Relaxed structures: InAl4N5

In InAl4N5, one N atom in 20 (next to 3 Al and 1 In) was replaced by C, O or Ge. All runs used one cell of 40 atoms, in which the atoms and the lattice relaxed.

InAl4N5 (I-4), relaxed in r2SCAN+D3(BJ)-ATM:
{"group": "I-4", "cell": {"a": 7.066, "c": 4.491}, "sites": [["Al", "8g", 0.0981, 0.695, 0.5017], ["In", "2a", 0, 0, 0], ["N", "2c", 0, 0.5, 0.25], ["N", "8g", 0.1118, 0.2176, 0.7209]]}

InAl4N5 (I-4), relaxed in PBE0-1/3:
{"group": "I-4", "cell": {"a": 7.051, "c": 4.481}, "sites": [["Al", "8g", 0.0981, 0.6951, 0.5019], ["In", "2a", 0, 0, 0], ["N", "2c", 0, 0.5, 0.25], ["N", "8g", 0.1114, 0.2169, 0.722]]}

C substituting for N (next to 3 Al and 1 In) in InAl4N5 (I-4), 1 in 20, spin-polarized, relaxed in r2SCAN:
40
Lattice="7.0983 0.0299 4.5366 7.0842 0.0348 -4.5144 0.0253 7.101 -4.5293" pbc="T T T"
Al 7.731 4.938 -6.832
Al 4.962 6.431 -6.762
C 8.645 6.356 -5.831
N 7.079 3.558 -5.659
N 4.365 5.121 -5.517
In 7.083 0.039 -4.496
Al 8.484 2.918 -4.516
Al 5.72 4.263 -4.501
Al 2.869 5.732 -4.529
In 7.113 7.098 -4.464
Al 9.97 5.789 -4.445
N 5.091 2.778 -3.51
N 2.009 4.343 -3.544
N 9.119 4.385 -3.488
N 7.891 1.609 -3.283
N 13.365 5.604 -3.289
N 6.309 5.559 -3.23
Al 9.295 0.79 -2.291
Al 6.415 2.197 -2.268
In 3.54 3.576 -2.265
In 10.67 3.611 -2.237
Al 7.806 4.962 -2.238
Al 4.939 6.426 -2.241
N 5.594 0.812 -1.254
N 12.636 0.84 -1.236
N 8.658 6.349 -1.245
N 7.1 3.571 -1.119
N 2.773 2.03 -1.001
N 9.871 2.071 -0.996
N 4.324 5.117 -1.002
Al 4.266 1.409 -0.015
Al 11.337 1.439 0.019
Al 8.488 2.877 0.011
Al 5.704 4.261 -0.003
N 5.106 2.772 1.001
N 3.581 0.025 1.102
N 10.658 0.067 1.187
N 7.897 1.574 1.276
Al 9.263 0.745 2.304
Al 6.398 2.174 2.268

C substituting for N (next to 3 Al and 1 In) in InAl4N5 (I-4), 1 in 20, spin-polarized, relaxed in PBEsol:
40
Lattice="7.1003 0.0295 4.5331 7.0947 0.0333 -4.5241 0.0286 7.0994 -4.5316" pbc="T T T"
Al 7.749 4.936 -6.843
Al 4.972 6.425 -6.771
C 8.649 6.354 -5.831
N 7.091 3.558 -5.667
N 4.37 5.119 -5.524
In 7.095 0.037 -4.507
Al 8.498 2.913 -4.53
Al 5.729 4.263 -4.509
Al 2.873 5.731 -4.533
Al 9.984 5.789 -4.457
In 7.127 7.092 -4.478
N 5.099 2.778 -3.514
N 2.014 4.339 -3.548
N 9.128 4.382 -3.5
N 7.901 1.605 -3.29
N 13.381 5.604 -3.306
N 6.314 5.559 -3.236
Al 9.307 0.782 -2.301
Al 6.423 2.192 -2.272
In 3.546 3.575 -2.27
In 10.68 3.609 -2.248
Al 7.815 4.962 -2.248
Al 4.944 6.424 -2.247
N 5.595 0.81 -1.26
N 8.664 6.348 -1.252
N 12.65 0.838 -1.248
N 7.107 3.572 -1.128
N 2.778 2.03 -1.006
N 9.878 2.07 -1.008
N 4.329 5.115 -1.006
Al 4.271 1.407 -0.018
Al 11.349 1.438 0.007
Al 8.491 2.872 0.004
Al 5.711 4.258 -0.008
N 5.107 2.774 1
N 3.584 0.025 1.099
N 10.668 0.071 1.177
N 7.9 1.573 1.271
Al 9.269 0.743 2.295
Al 6.402 2.173 2.264

O substituting for N (next to 3 Al and 1 In) in InAl4N5 (I-4), 1 in 20, relaxed in r2SCAN:
40
Lattice="7.0968 -0.003 4.4998 7.1153 -0.0139 -4.529 0.0008 7.0767 -4.5058" pbc="T T T"
Al 7.813 4.87 -6.819
Al 4.953 6.377 -6.756
O 8.8 6.2 -5.894
N 7.115 3.549 -5.644
N 4.346 5.071 -5.519
Al 8.493 2.828 -4.524
Al 5.723 4.244 -4.51
Al 2.86 5.689 -4.527
Al 9.992 5.669 -4.509
N 5.108 2.743 -3.53
N 2.015 4.317 -3.521
N 9.097 4.328 -3.54
N 7.901 1.515 -3.263
N 13.432 5.533 -3.269
N 6.283 5.525 -3.228
Al 9.296 0.698 -2.298
Al 6.41 2.149 -2.269
In 3.566 3.526 -2.263
In 10.65 3.524 -2.271
Al 7.793 4.92 -2.273
Al 4.925 6.379 -2.238
N 5.529 0.804 -1.272
N 12.656 0.781 -1.278
N 8.649 6.277 -1.268
N 7.104 3.532 -1.135
N 2.748 2.001 -0.997
N 9.853 1.958 -1.014
N 4.336 5.075 -0.986
In 7.08 0.005 0.009
Al 4.239 1.39 -0.016
Al 11.359 1.369 -0.025
Al 8.48 2.819 -0.01
Al 5.72 4.23 0.001
N 5.088 2.754 1
N 3.548 0 1.119
N 10.651 -0.011 1.104
N 7.886 1.558 1.277
Al 9.259 0.687 2.248
Al 6.391 2.166 2.255
In 7.098 -0.002 4.482

O substituting for N (next to 3 Al and 1 In) in InAl4N5 (I-4), 1 in 20, relaxed in PBEsol:
40
Lattice="7.1023 -0.0027 4.5049 7.1162 -0.011 -4.5269 0.0001 7.0838 -4.5094" pbc="T T T"
Al 7.808 4.875 -6.819
Al 4.951 6.383 -6.758
O 8.784 6.218 -5.881
N 7.117 3.551 -5.642
N 4.346 5.076 -5.519
Al 8.497 2.83 -4.524
Al 5.724 4.248 -4.512
Al 2.858 5.697 -4.529
Al 9.997 5.678 -4.504
N 5.108 2.748 -3.529
N 2.017 4.325 -3.518
N 9.102 4.333 -3.539
N 3.55 7.08 -3.384
N 7.903 1.521 -3.26
N 13.434 5.543 -3.266
N 6.291 5.535 -3.234
Al 9.3 0.708 -2.295
Al 6.411 2.154 -2.267
In 3.566 3.529 -2.262
In 10.655 3.53 -2.268
Al 7.799 4.925 -2.271
Al 4.929 6.388 -2.238
N 5.539 0.8 -1.267
N 12.665 0.786 -1.272
N 8.654 6.285 -1.267
N 7.107 3.537 -1.136
N 2.753 2.001 -0.999
N 9.856 1.967 -1.008
N 4.339 5.08 -0.99
In 7.082 0.007 0.013
Al 4.241 1.389 -0.012
Al 11.364 1.373 -0.02
Al 8.483 2.828 -0.005
Al 5.725 4.236 0.002
N 5.092 2.756 1
N 10.658 -0.009 1.11
N 7.892 1.553 1.275
Al 9.267 0.689 2.253
Al 6.396 2.168 2.256
In 7.104 -0.001 4.488

O substituting for N (next to 3 Al and 1 In) in InAl4N5 (I-4), 1 in 20, relaxed in r2SCAN+D3(BJ)-ATM:
40
Lattice="7.0827 -0.004 4.4894 7.1006 -0.014 -4.5177 0 7.0619 -4.4957" pbc="T T T"
Al 7.793 4.859 -6.803
Al 4.941 6.365 -6.74
O 8.785 6.181 -5.885
N 7.1 3.541 -5.63
N 4.339 5.062 -5.505
Al 8.475 2.822 -4.512
Al 5.711 4.234 -4.499
Al 2.854 5.677 -4.518
Al 9.971 5.658 -4.499
N 5.099 2.735 -3.523
N 2.01 4.312 -3.512
N 9.078 4.321 -3.533
N 7.887 1.513 -3.253
N 13.401 5.52 -3.26
N 6.268 5.512 -3.22
Al 9.277 0.695 -2.29
Al 6.398 2.144 -2.264
In 3.559 3.518 -2.258
In 10.627 3.516 -2.265
Al 7.776 4.909 -2.269
Al 4.915 6.367 -2.232
N 5.517 0.803 -1.269
N 12.63 0.782 -1.275
N 8.633 6.261 -1.266
N 7.089 3.525 -1.133
N 2.74 1.995 -0.994
N 9.829 1.953 -1.009
N 4.329 5.065 -0.983
In 7.069 0.002 0.006
Al 4.228 1.384 -0.016
Al 11.334 1.366 -0.025
Al 8.462 2.815 -0.007
Al 5.708 4.219 0.002
N 5.078 2.744 0.996
N 3.541 -0.002 1.119
N 10.629 -0.012 1.102
N 7.872 1.554 1.275
Al 9.241 0.684 2.243
Al 6.379 2.161 2.248
In 7.084 -0.003 4.471

Ge substituting for N (next to 3 Al and 1 In) in InAl4N5 (I-4), 1 in 20, spin-polarized, relaxed in r2SCAN:
40
Lattice="7.16 0.0642 4.5864 7.143 0.0433 -4.5595 0.0453 7.1784 -4.5566" pbc="T T T"
In 7.202 7.211 -9.067
Al 7.681 4.754 -7.064
Al 5.076 6.53 -6.773
Ge 8.664 6.426 -5.899
N 7.085 3.549 -5.702
N 4.44 5.221 -5.536
Al 8.558 3.008 -4.584
Al 2.907 5.812 -4.565
Al 5.78 4.335 -4.507
Al 10.252 5.83 -4.293
N 2.037 4.334 -3.663
N 5.133 2.827 -3.537
N 9.233 4.446 -3.471
N 7.96 1.697 -3.356
N 13.423 5.658 -3.37
N 6.332 5.605 -3.168
Al 9.499 1.032 -2.456
Al 6.479 2.244 -2.297
In 3.553 3.638 -2.299
In 10.838 3.729 -2.206
Al 7.888 5.044 -2.23
Al 4.968 6.497 -2.206
N 5.626 0.882 -1.275
N 12.735 0.845 -1.218
N 8.749 6.463 -1.237
N 7.182 3.61 -1.134
N 2.788 2.089 -1.012
N 10.016 2.16 -1.025
N 4.378 5.146 -0.988
Al 4.312 1.475 -0.058
Al 11.453 1.495 0.038
Al 8.581 2.89 -0.023
Al 5.76 4.28 -0.037
In 6.995 0.091 0.237
N 5.159 2.811 1.025
N 3.665 0.071 1.059
N 10.797 0.132 1.263
N 7.96 1.673 1.344
Al 9.341 0.807 2.346
Al 6.429 2.183 2.334

Ge substituting for N (next to 3 Al and 1 In) in InAl4N5 (I-4), 1 in 20, spin-polarized, relaxed in PBEsol:
40
Lattice="7.1656 0.064 4.5869 7.1495 0.0397 -4.5614 0.0439 7.1788 -4.5552" pbc="T T T"
In 7.207 7.208 -9.068
Al 7.686 4.737 -7.072
Al 5.085 6.529 -6.768
Ge 8.677 6.411 -5.899
N 7.086 3.544 -5.7
N 4.44 5.219 -5.536
Al 8.565 3.01 -4.588
Al 2.905 5.811 -4.561
Al 5.785 4.338 -4.507
Al 10.271 5.827 -4.288
N 2.041 4.329 -3.666
N 5.133 2.829 -3.535
N 9.24 4.444 -3.469
N 7.962 1.691 -3.36
N 13.432 5.659 -3.374
N 6.336 5.609 -3.168
Al 9.509 1.034 -2.464
Al 6.483 2.244 -2.298
In 3.553 3.637 -2.3
In 10.846 3.729 -2.204
Al 7.894 5.047 -2.228
Al 4.966 6.497 -2.206
N 5.633 0.884 -1.272
N 12.746 0.837 -1.214
N 8.751 6.465 -1.233
N 7.189 3.609 -1.136
N 2.789 2.092 -1.012
N 10.026 2.155 -1.028
N 4.381 5.139 -0.992
Al 4.315 1.476 -0.058
Al 11.463 1.492 0.041
Al 8.586 2.882 -0.028
Al 5.765 4.277 -0.039
In 7.005 0.09 0.232
N 5.159 2.814 1.031
N 3.667 0.068 1.057
N 10.81 0.134 1.269
N 7.963 1.674 1.345
Al 9.347 0.806 2.346
Al 6.428 2.178 2.337

Ge substituting for N (next to 3 Al and 1 In) in InAl4N5 (I-4), 1 in 20, spin-polarized, relaxed in r2SCAN+D3(BJ)-ATM:
40
Lattice="7.1413 0.0647 4.5759 7.1245 0.0437 -4.5492 0.0458 7.1611 -4.5462" pbc="T T T"
In 7.184 7.195 -9.046
Al 7.66 4.742 -7.049
Al 5.064 6.514 -6.757
Ge 8.641 6.411 -5.887
N 7.067 3.541 -5.689
N 4.43 5.209 -5.522
Al 8.536 3.002 -4.573
Al 2.9 5.798 -4.554
Al 5.767 4.325 -4.496
Al 10.224 5.819 -4.282
N 2.032 4.324 -3.656
N 5.12 2.82 -3.53
N 9.209 4.436 -3.462
N 13.386 5.645 -3.363
N 7.94 1.694 -3.349
N 6.315 5.591 -3.16
Al 9.476 1.031 -2.452
Al 6.463 2.239 -2.292
In 3.544 3.629 -2.295
In 10.811 3.722 -2.2
Al 7.868 5.032 -2.224
Al 4.954 6.481 -2.201
N 5.614 0.88 -1.272
N 12.702 0.843 -1.216
N 8.727 6.448 -1.235
N 7.163 3.602 -1.132
N 2.781 2.084 -1.009
N 9.99 2.155 -1.023
N 4.365 5.134 -0.986
Al 4.301 1.472 -0.059
Al 11.423 1.492 0.039
Al 8.558 2.882 -0.024
Al 5.744 4.27 -0.038
In 6.977 0.09 0.239
N 5.146 2.804 1.022
N 3.656 0.071 1.056
N 10.77 0.134 1.261
N 7.94 1.671 1.341
Al 9.317 0.806 2.341
Al 6.412 2.178 2.329

Ge substituting for N (next to 3 Al and 1 In) in InAl4N5 (I-4), 1 in 20, spin-polarized, relaxed in HSE06:
40
Lattice="7.1456 0.0657 4.5784 7.1304 0.0429 -4.5541 0.0466 7.169 -4.5484" pbc="T T T"
In 7.191 7.201 -9.054
Al 7.666 4.734 -7.061
Al 5.072 6.521 -6.759
Ge 8.644 6.414 -5.899
N 7.069 3.541 -5.694
N 4.431 5.211 -5.53
Al 8.543 3.005 -4.577
Al 2.902 5.804 -4.557
Al 5.771 4.331 -4.499
Al 10.239 5.823 -4.281
N 2.038 4.322 -3.658
N 5.12 2.826 -3.528
N 9.221 4.441 -3.463
N 7.944 1.69 -3.356
N 13.4 5.655 -3.371
N 6.321 5.603 -3.164
Al 9.486 1.035 -2.456
Al 6.469 2.241 -2.295
In 3.545 3.633 -2.297
In 10.819 3.727 -2.202
Al 7.874 5.04 -2.227
Al 4.956 6.49 -2.201
N 5.623 0.88 -1.268
N 12.714 0.841 -1.214
N 8.729 6.459 -1.232
N 7.169 3.607 -1.134
N 2.785 2.091 -1.013
N 10.002 2.163 -1.029
N 4.363 5.137 -0.99
Al 4.305 1.475 -0.06
Al 11.432 1.496 0.037
Al 8.566 2.884 -0.027
Al 5.747 4.277 -0.039
In 6.983 0.092 0.242
N 5.145 2.813 1.026
N 3.659 0.073 1.054
N 10.778 0.135 1.261
N 7.941 1.671 1.34
Al 9.322 0.808 2.343
Al 6.413 2.18 2.331

Ge substituting for N (next to 3 Al and 1 In) in InAl4N5 (I-4), 1 in 20, spin-polarized, relaxed in PBE0-1/3:
40
Lattice="7.123 0.0661 4.5646 7.1089 0.0416 -4.542 0.0468 7.1469 -4.5341" pbc="T T T"
In 7.17 7.178 -9.029
Al 7.645 4.717 -7.043
Al 5.059 6.501 -6.739
Ge 8.608 6.395 -5.878
N 7.049 3.529 -5.678
N 4.418 5.193 -5.516
Al 8.517 2.994 -4.564
Al 5.754 4.317 -4.486
Al 2.895 5.786 -4.544
Al 10.209 5.805 -4.268
N 2.035 4.307 -3.647
N 5.104 2.817 -3.517
N 9.194 4.427 -3.454
N 13.361 5.638 -3.364
N 7.921 1.681 -3.347
N 6.301 5.587 -3.155
Al 9.459 1.029 -2.448
Al 6.45 2.232 -2.288
In 3.536 3.621 -2.291
In 10.786 3.716 -2.197
Al 7.85 5.024 -2.221
Al 4.94 6.469 -2.193
N 5.607 0.876 -1.262
N 12.675 0.838 -1.212
N 8.701 6.44 -1.229
N 7.147 3.595 -1.131
N 2.776 2.087 -1.012
N 9.973 2.158 -1.029
N 4.347 5.12 -0.987
Al 4.291 1.471 -0.061
Al 11.397 1.492 0.035
Al 8.54 2.875 -0.028
Al 5.729 4.264 -0.04
In 6.957 0.095 0.246
N 5.127 2.806 1.024
N 3.648 0.072 1.051
N 10.744 0.134 1.256
N 7.915 1.666 1.336
Al 9.293 0.806 2.336
Al 6.392 2.175 2.324
